Relaxed structures: Sc2Zr6SO

In Sc2Zr6SO, every Sc atom was replaced by Ga, Y or Er. Each began in the structure of Sc2Zr6SO, and the atoms and the lattice relaxed within its symmetry.

Ga2Zr6SO (Fm-3m), unstable to distortion according to a learned potential, relaxed in PBEsol (VASP):
{"group": "Fm-3m", "cell": {"a": 9.104}, "sites": [["Ga", "8c", 0.25, 0.25, 0.25], ["O", "4b", 0, 0, 0.5], ["S", "4a", 0, 0, 0], ["Zr", "24e", 0, 0, 0.2604]]}

Y2Zr6SO (Fm-3m), relaxed in PBEsol (VASP):
{"group": "Fm-3m", "cell": {"a": 9.473}, "sites": [["O", "4b", 0, 0, 0.5], ["S", "4a", 0, 0, 0], ["Y", "8c", 0.25, 0.25, 0.25], ["Zr", "24e", 0, 0, 0.2663]]}

Y2Zr6SO (Fm-3m), held on the lattice of Sc2Zr6SO, relaxed in r2SCAN (VASP):
{"group": "Fm-3m", "cell": {"a": 9.438}, "sites": [["O", "4b", 0, 0, 0.5], ["S", "4a", 0, 0, 0], ["Y", "8c", 0.25, 0.25, 0.25], ["Zr", "24e", 0, 0, 0.266]]}

Y2Zr6SO (Fm-3m), held on the lattice of Sc2Zr6SO, relaxed in PBEsol (VASP):
{"group": "Fm-3m", "cell": {"a": 9.336}, "sites": [["O", "4b", 0, 0, 0.5], ["S", "4a", 0, 0, 0], ["Y", "8c", 0.25, 0.25, 0.25], ["Zr", "24e", 0, 0, 0.2656]]}
